Relaxed structures: Mo2Se3Te

The amount of Cl in Mo2Se3Te was varied, by putting it in place of one Se atom (site 1 of 6) in cells of 36 and 12 atoms. In each cell the atoms and the lattice relaxed.

Cl substituting for Se (site 1 of 6) in Mo2Se3Te (P3m1), 5.56% Cl, spin-polarized, relaxed in PBE+D3(BJ) (VASP):
{"group": "P31m", "cell": {"a": 5.755, "c": 25.882}, "sites": [["Cl", "1a", 0, 0, 0.5573], ["Mo", "1a", 0, 0, 0.3741], ["Mo", "1a", 0, 0, 0.8722], ["Mo", "2b", "1/3", "2/3", 0.3742], ["Mo", "2b", "1/3", "2/3", 0.8721], ["Mo", "3c", 0, 0.6595, 0.6164], ["Mo", "3c", 0, 0.6668, 0.1299], ["Se", "1a", 0, 0, 0.0658], ["Se", "1a", 0, 0, 0.1942], ["Se", "2b", "1/3", "2/3", 0.0658], ["Se", "2b", "1/3", "2/3", 0.1941], ["Se", "2b", "1/3", "2/3", 0.5522], ["Se", "3c", 0, 0.6665, 0.31], ["Se", "3c", 0, 0.6669, 0.8086], ["Se", "3c", 0, 0.6671, 0.4384], ["Te", "1a", 0, 0, 0.6901], ["Te", "2b", "1/3", "2/3", 0.6912], ["Te", "3c", 0, 0.6667, 0.9458]]}

Cl substituting for Se (site 1 of 6) in Mo2Se3Te (P3m1), 16.7% Cl, relaxed in PBE+D3(BJ) (VASP):
12
Lattice="-1.6563 2.8688 0 -1.6563 -2.8688 0 0 0 26.0701" pbc="T T T"
Te -1.656 0.956 1.394
Mo -1.656 -0.956 3.303
Se -1.656 0.956 4.952
Te -1.656 -0.956 8.052
Mo -1.656 0.956 9.931
Cl -1.656 -0.956 11.652
Se -1.656 0.956 14.694
Mo -1.656 -0.956 16.359
Se -1.656 0.956 18.022
Se -1.656 -0.956 21.023
Mo -1.656 0.956 22.688
Se -1.656 -0.956 24.351
